Trigonal Ir3PtCo2 from first principles

This crystal was derived from Ru3PtNi2 (P3m1; itself made from Ru by substitution) by replacing Ru by Ir, then replacing Ni by Co.

How was it computed?
Structure relaxed by PBEsol in our DFT code. Also run on that structure: the hybrid HSE06 (our DFT code). Relaxed separately: the machine-learned potential PET-OMat-S.

Computing times, on virtual CPUs of a shared AMD EPYC server
Method | k-points | One run
PBEsol (our DFT code) | 17×17×3 | 89 s on 4 CPUs
r2SCAN (VASP) | 17×17×3 | not given
TASK (VASP) | 17×17×3 | not given
HSE06 (our DFT code) | 16×16×3 | 98 s on 16 CPUs
PET-OMat-S | n/a | under 1 s on 1 CPU
PBEsol+DMFT (w2dynamics) | 14×14×4 | not given
One run is the wall time to compute the 6-atom cell from scratch, at fixed geometry with those k-points, plus any analysis of its bands, orbitals and charges, which differs between methods. DMFT's k-points and times are for primitive cells, which can have fewer atoms, and one run covers its bands and all the iterations of its loop.

HSE06 tends to make a metal's bands too wide and its moments too large, so a GGA is often nearer to measurement. The density of states is a broadened average over interpolated bands, and can be 20% or more from the value at the Fermi level itself. Bulk Ir3PtCo2 (Ir3PtCo2) was computed with parallel spins. At its relaxed geometry under PBEsol, one antiparallel start ends within 15 meV per magnetic atom, so the true order is left open.

Where are the atoms?
The crystal is trigonal (P3m1). Its primitive cell in extended XYZ format, in Å:
6
Lattice="2.6798 0 0 -1.3399 2.3208 0 0 0 12.7977" pbc="T T T"
Co 0 0 3.299
Co 1.34 0.774 5.147
Ir 1.34 0.774 1.255
Ir 1.34 0.774 9.618
Ir 0 0 11.815
Pt 0 0 7.258

What does the calculation predict?
Property | PBEsol | HSE06 | PET-OMat-S
Formation energy (eV/atom) | 0.082 | n/a | 0.063
Spin moment per atom (μB) | 0.64 | 0.78 | n/a
Volume per atom (Å³) | 13.27 | n/a | 13.75
Bulk modulus (GPa) | n/a | n/a | 261
Density of states within 0.4 eV of E_F (states/eV per atom) | 1.12 | 0.61 | n/a

It has no band gap in PBEsol, and the states at the Fermi level are mainly Ir d and Co d. It has none in HSE06 either. Dynamical mean-field theory (PBEsol+DMFT in w2dynamics; U = 7.3 eV and J = 0.88 eV on Co d) describes the paramagnet at 600 K. Such results depend on U and J. The paramagnet is a metal whose quasiparticles are damped, so its mass enhancement is rough. It has a mass enhancement of 2.1 and unscreened d moments of up to 1.2 μB.

What is known of its stability?
At 0 K, PET-OMat-S finds no imaginary vibration at the zone centre. In PBEsol it is unstable against its elements.